Magnetic moments of Cr2AlSn2 (Cmce)

The starting structure is that of V2GaSn2 (Cmce), with V replaced by Cr, and Ga replaced by Al.

Method
VASP relaxed the atoms and the lattice in PBE, with PBE PAW potentials (Al, Cr_pv, Sn_d), a 520 eV cutoff, Gaussian smearing of 0.1 eV and 5×5×4 k-points along the computed cell's own vectors. The spins are collinear and spin–orbit coupling is left out, so no moment has an orbital part. An atom's moment is the part within a sphere round it, so the atoms' moments needn't add up to the cell's. In a test, such moments on V to Ni lay typically 0.2 to 0.4 μB from measured ordered moments. In a test, a search of spin orders like the one below ended with antiparallel spins for three in four known antiferromagnets, and with parallel ones for seven in eight ferromagnets.

Computing times, on virtual CPUs of a shared Intel Xeon server
Method | k-points | Work | Runs | Total CPU time
PBE (VASP) | 5×5×4 | 1 cell of 20 atoms, relaxed | 12 | 25 h
A total includes any relaxation, mostly from another method's geometry, and further runs for band edges, spin states, other properties or references, whose cells and meshes can differ.

The PBE formation energy is against the pure elements, each relaxed by the same method, and has no fitted corrections. In a test on known compounds, such values lay typically 0.05 eV per atom from measured enthalpies, and over 0.18 in one case of ten.

Structure
The crystal is orthorhombic (Cmce). Its 20-atom cell in JSON:
{"lattice_angstrom": [[2.8199, -9.233, 0.0], [2.8199, 9.233, 0.0], [0.0, 0.0, 6.7289]], "species": ["Al", "Al", "Al", "Al", "Cr", "Cr", "Cr", "Cr", "Cr", "Cr", "Cr", "Cr", "Sn", "Sn", "Sn", "Sn", "Sn", "Sn", "Sn", "Sn"], "fractional": [[0.7719, 0.7281, 0.75], [0.7281, 0.7719, 0.25], [0.2281, 0.2719, 0.25], [0.2719, 0.2281, 0.75], [0.569, 0.431, 0.4648], [0.431, 0.569, 0.5352], [0.069, 0.931, 0.0352], [0.9134, 0.5866, 0.75], [0.4134, 0.0866, 0.75], [0.5866, 0.9134, 0.25], [0.931, 0.069, 0.9648], [0.0866, 0.4134, 0.25], [0.7195, 0.2805, 0.4233], [0.3905, 0.6095, 0.9284], [0.2805, 0.7195, 0.5767], [0.2195, 0.7805, 0.0767], [0.7805, 0.2195, 0.9233], [0.8905, 0.1095, 0.5716], [0.6095, 0.3905, 0.0716], [0.1095, 0.8905, 0.4284]]}

Spin moments in μB, in the same order of atoms:
PBE: −0.01 0.01 0.01 −0.01 2.02 −2.02 2.02 1.71 1.71 −1.70 −2.02 −1.70 0.01 0.09 −0.01 0.01 −0.01 0.09 −0.09 −0.09

Results
Net spin moment of the 20-atom cell: PBE gives 0.03 μB
Formation energy: PBE gives 0.115 eV/atom
Volume: PBE gives 17.52 Å³ per atom

In PBE the state given has antiparallel spins that cancel, and no gap or one of under 0.1 eV. Its spins started with sizes of 3 μB on Cr. The crystal was first relaxed from a start with parallel spins, and two other patterns of signs were then tried at that geometry. The lower lay 12 meV per atom of Cr below the first state, so it was relaxed in its turn and is the one given. The first had parallel spins, with a net moment of 11.02 μB for this cell. An order that wasn't tried may lie lower. The relaxation kept the symmetry of the atoms and their starting spins. Any distortions of under 0.02 Å were then averaged out.

As the formation energy is positive, the crystal is unstable against its elements in this method.